Relaxed structures: Mo2V2STe7

In Mo2V2STe7, one V atom in 6 (6-fold site) was replaced by Al, In or Ta. All runs used one cell of 36 atoms, in which the atoms and the lattice relaxed.

Al substituting for V (6-fold site) in Mo2V2STe7 (P3m1), 1 in 6, spin-polarized, relaxed in rVV10:
{"group": "P31m", "cell": {"a": 6.216, "c": 27.709}, "sites": [["Al", "1a", 0, 0, 0.6227], ["Mo", "3c", 0, 0.6667, 0.8804], ["Mo", "3c", 0, 0.6667, 0.3652], ["S", "3c", 0, 0.6667, 0.1847], ["Te", "1a", 0, 0, 0.2992], ["Te", "1a", 0, 0, 0.4313], ["Te", "1a", 0, 0, 0.8142], ["Te", "1a", 0, 0, 0.9463], ["Te", "2b", "1/3", "2/3", 0.2993], ["Te", "2b", "1/3", "2/3", 0.4312], ["Te", "2b", "1/3", "2/3", 0.8143], ["Te", "2b", "1/3", "2/3", 0.9463], ["Te", "3c", 0, 0.6544, 0.6884], ["Te", "3c", 0, 0.6545, 0.5568], ["Te", "3c", 0, 0.6667, 0.0716], ["V", "1a", 0, 0, 0.1392], ["V", "2b", "1/3", "2/3", 0.1392], ["V", "2b", "1/3", "2/3", 0.6226]]}

In substituting for V (6-fold site) in Mo2V2STe7 (P3m1), 1 in 6, spin-polarized, relaxed in rVV10:
{"group": "P31m", "cell": {"a": 6.244, "c": 27.775}, "sites": [["In", "1a", 0, 0, 0.6226], ["Mo", "3c", 0, 0.332, 0.8815], ["Mo", "3c", 0, 0.332, 0.3641], ["S", "3c", 0, 0.3333, 0.1843], ["Te", "1a", 0, 0, 0.2983], ["Te", "1a", 0, 0, 0.4302], ["Te", "1a", 0, 0, 0.8154], ["Te", "1a", 0, 0, 0.9473], ["Te", "2b", "1/3", "2/3", 0.2986], ["Te", "2b", "1/3", "2/3", 0.4294], ["Te", "2b", "1/3", "2/3", 0.8162], ["Te", "2b", "1/3", "2/3", 0.947], ["Te", "3c", 0, 0.3334, 0.0718], ["Te", "3c", 0, 0.3696, 0.6911], ["Te", "3c", 0, 0.37, 0.5542], ["V", "1a", 0, 0, 0.1391], ["V", "2b", "1/3", "2/3", 0.1391], ["V", "2b", "1/3", "2/3", 0.6227]]}

Ta substituting for V (6-fold site) in Mo2V2STe7 (P3m1), 1 in 6, spin-polarized, relaxed in rVV10:
{"group": "P31m", "cell": {"a": 6.21, "c": 27.666}, "sites": [["Mo", "3c", 0, 0.6673, 0.1202], ["Mo", "3c", 0, 0.6674, 0.6341], ["S", "3c", 0, "2/3", 0.8151], ["Ta", "1a", 0, 0, 0.3776], ["Te", "1a", 0, 0, 0.0539], ["Te", "1a", 0, 0, 0.1866], ["Te", "1a", 0, 0, 0.5678], ["Te", "1a", 0, 0, 0.7004], ["Te", "2b", "1/3", "2/3", 0.0541], ["Te", "2b", "1/3", "2/3", 0.1862], ["Te", "2b", "1/3", "2/3", 0.5682], ["Te", "2b", "1/3", "2/3", 0.7002], ["Te", "3c", 0, 0.6582, 0.3117], ["Te", "3c", 0, 0.6582, 0.4434], ["Te", "3c", 0, 0.6667, 0.9285], ["V", "1a", 0, 0, 0.8608], ["V", "2b", "1/3", "2/3", 0.3776], ["V", "2b", "1/3", "2/3", 0.8608]]}
